Relaxed structures: V4W5

Films of V4W5 with (001) faces were cut to different thicknesses. Each has the bulk's composition, and bare surfaces. Indices refer to the conventional cell of the ordered crystal (C2/m). On the cubic axes of the simpler crystal in which V and W aren't told apart, (001) is of the type {411}. The in-plane lattice was held at the bulk's, and all atoms relaxed.

The (001) surface of V4W5 (C2/m), 6.5 Å film, relaxed in r2SCAN:
9
Lattice="4.3331 0 0 -2.1665 4.6505 0 0 0 18.7942" pbc="T T F"
W 2.167 1.054 6.641
V 0 3.224 7.284
V 0 0.551 7.894
W 2.167 2.586 8.616
W 0 4.649 9.397
W 0 2.062 10.178
V 2.167 4.097 10.9
V 2.167 1.423 11.51
W 0 3.593 12.153

The (001) surface of V4W5 (C2/m), 6.5 Å film, relaxed in PBEsol:
9
Lattice="4.3143 0 0 -2.1572 4.62 0 0 0 18.7942" pbc="T T F"
W 2.157 1.052 6.663
V 0 3.195 7.289
V 0 0.554 7.903
W 2.157 2.578 8.628
W 0 4.619 9.397
W 0 2.039 10.166
V 2.157 4.063 10.891
V 2.157 1.422 11.505
W 0 3.565 12.131

The (001) surface of V4W5 (C2/m), 13.0 Å film, relaxed in r2SCAN:
18
Lattice="4.3331 0 0 -2.1665 4.6505 0 0 0 25.299" pbc="T T F"
W 2.167 1.074 6.619
V 0 3.295 7.254
V 0 0.597 7.888
W 2.167 2.621 8.599
W 2.167 0.032 9.382
W 0 2.089 10.11
V 2.167 4.161 10.855
V 2.167 1.55 11.562
W 0 3.623 12.296
W 0 1.023 13.003
V 2.167 3.097 13.737
V 2.167 0.485 14.444
W 0 2.557 15.189
W 2.167 4.614 15.917
W 2.167 2.025 16.7
V 0 4.05 17.411
V 0 1.351 18.045
W 2.167 3.573 18.68

The (001) surface of V4W5 (C2/m), 13.0 Å film, relaxed in PBEsol:
18
Lattice="4.3143 0 0 -2.1572 4.62 0 0 0 25.299" pbc="T T F"
W 2.157 1.041 6.658
V 0 3.249 7.28
V 0 0.581 7.918
W 2.157 2.603 8.625
W 2.157 0.029 9.405
W 0 2.067 10.124
V 2.157 4.125 10.866
V 2.157 1.538 11.572
W 0 3.6 12.299
W 0 1.016 13
V 2.157 3.078 13.727
V 2.157 0.49 14.433
W 0 2.549 15.175
W 2.157 4.587 15.894
W 2.157 2.013 16.674
V 0 4.035 17.381
V 0 1.366 18.019
W 2.157 3.575 18.641

The (001) surface of V4W5 (C2/m), 19.5 Å film, relaxed in r2SCAN:
27
Lattice="4.3331 0 0 -2.1665 4.6505 0 0 0 31.8038" pbc="T T F"
W 2.167 1.071 6.602
V 0 3.283 7.234
V 0 0.588 7.871
W 2.167 2.613 8.581
W 2.167 0.023 9.361
W 0 2.081 10.087
V 2.167 4.16 10.839
V 2.167 1.555 11.547
W 0 3.632 12.271
W 0 1.037 12.982
V 2.167 3.119 13.715
V 2.167 0.512 14.441
W 0 2.586 15.166
W 2.167 4.648 15.902
W 2.167 2.059 16.638
V 0 4.133 17.363
V 0 1.526 18.089
W 2.167 3.607 18.822
W 2.167 1.013 19.532
V 0 3.09 20.257
V 0 0.485 20.965
W 2.167 2.564 21.717
W 0 4.622 22.443
W 0 2.031 23.223
V 2.167 4.057 23.933
V 2.167 1.362 24.57
W 0 3.573 25.202

The (001) surface of V4W5 (C2/m), 19.5 Å film, relaxed in PBEsol:
27
Lattice="4.3143 0 0 -2.1572 4.62 0 0 0 31.8038" pbc="T T F"
W 2.157 1.039 6.661
V 0 3.239 7.28
V 0 0.574 7.921
W 2.157 2.597 8.627
W 2.157 0.021 9.404
W 0 2.06 10.121
V 2.157 4.124 10.868
V 2.157 1.543 11.575
W 0 3.609 12.294
W 0 1.026 12.999
V 2.157 3.094 13.725
V 2.157 0.511 14.449
W 0 2.573 15.17
W 2.157 4.617 15.902
W 2.157 2.041 16.634
V 0 4.104 17.355
V 0 1.52 18.079
W 2.157 3.588 18.805
W 2.157 1.006 19.51
V 0 3.071 20.228
V 0 0.49 20.936
W 2.157 2.554 21.683
W 0 4.593 22.4
W 0 2.018 23.176
V 2.157 4.04 23.883
V 2.157 1.375 24.524
W 0 3.575 25.143
